Relaxed structures: Ge5Si9

Shear strain was applied to Ge5Si9 between [001] and [010]. The strain is the decrease of the right angle between them, in hundredths of a radian. Indices refer to the conventional cell of the ordered crystal (Cm). On the cubic axes of the simpler crystal in which Si and Ge aren't told apart, [001] is of the type <411> and [010] is of the type <110>. Only the atoms relaxed in the strained cells.

Ge5Si9 (Cm), +1.2% shear strain between [001] and [010], relaxed in PBE (GPAW):
14
Lattice="0.6391 -1.9692 6.4957 0.662 1.9759 6.4955 -11.8111 -0.0686 0.0031" pbc="T T T"
Ge -9.199 -0.058 0.939
Si -2.038 -0.009 1.364
Si -3.934 -0.026 2.794
Si -8.547 -0.046 3.275
Si -10.471 -0.064 4.649
Si -3.254 -0.016 5.074
Ge -5.223 -0.035 6.507
Si -9.862 -0.054 6.929
Ge -0.048 -0.006 8.303
Si -4.552 -0.023 8.845
Ge -6.56 -0.043 10.221
Ge 0.654 0.008 10.692
Si -1.356 -0.012 12.064
Si -5.903 -0.032 12.552

Ge5Si9 (Cm), +2.4% shear strain between [001] and [010], relaxed in PBE (GPAW):
14
Lattice="0.6273 -1.9652 6.4957 0.6738 1.9798 6.4955 -11.8111 -0.1394 0.0032" pbc="T T T"
Ge -9.198 -0.118 0.939
Si -2.038 -0.018 1.364
Si -3.934 -0.052 2.794
Si -8.547 -0.094 3.275
Si -10.471 -0.13 4.649
Si -3.254 -0.031 5.074
Ge -5.223 -0.071 6.507
Si -9.862 -0.11 6.929
Ge -0.048 -0.011 8.303
Si -4.552 -0.046 8.845
Ge -6.559 -0.086 10.221
Ge 0.653 0.017 10.692
Si -1.355 -0.023 12.064
Si -5.903 -0.063 12.552

Ge5Si9 (Cm), +3.6% shear strain between [001] and [010], relaxed in PBE (GPAW):
14
Lattice="0.6154 -1.9613 6.4957 0.6857 1.9837 6.4955 -11.811 -0.2103 0.0032" pbc="T T T"
Ge -9.198 -0.178 0.939
Si -2.038 -0.027 1.364
Si -3.934 -0.079 2.794
Si -8.547 -0.141 3.275
Si -10.471 -0.195 4.649
Si -3.254 -0.047 5.074
Ge -5.222 -0.106 6.507
Si -9.863 -0.166 6.929
Ge -0.048 -0.016 8.303
Si -4.552 -0.069 8.845
Ge -6.559 -0.13 10.221
Ge 0.653 0.027 10.692
Si -1.355 -0.034 12.064
Si -5.903 -0.095 12.552
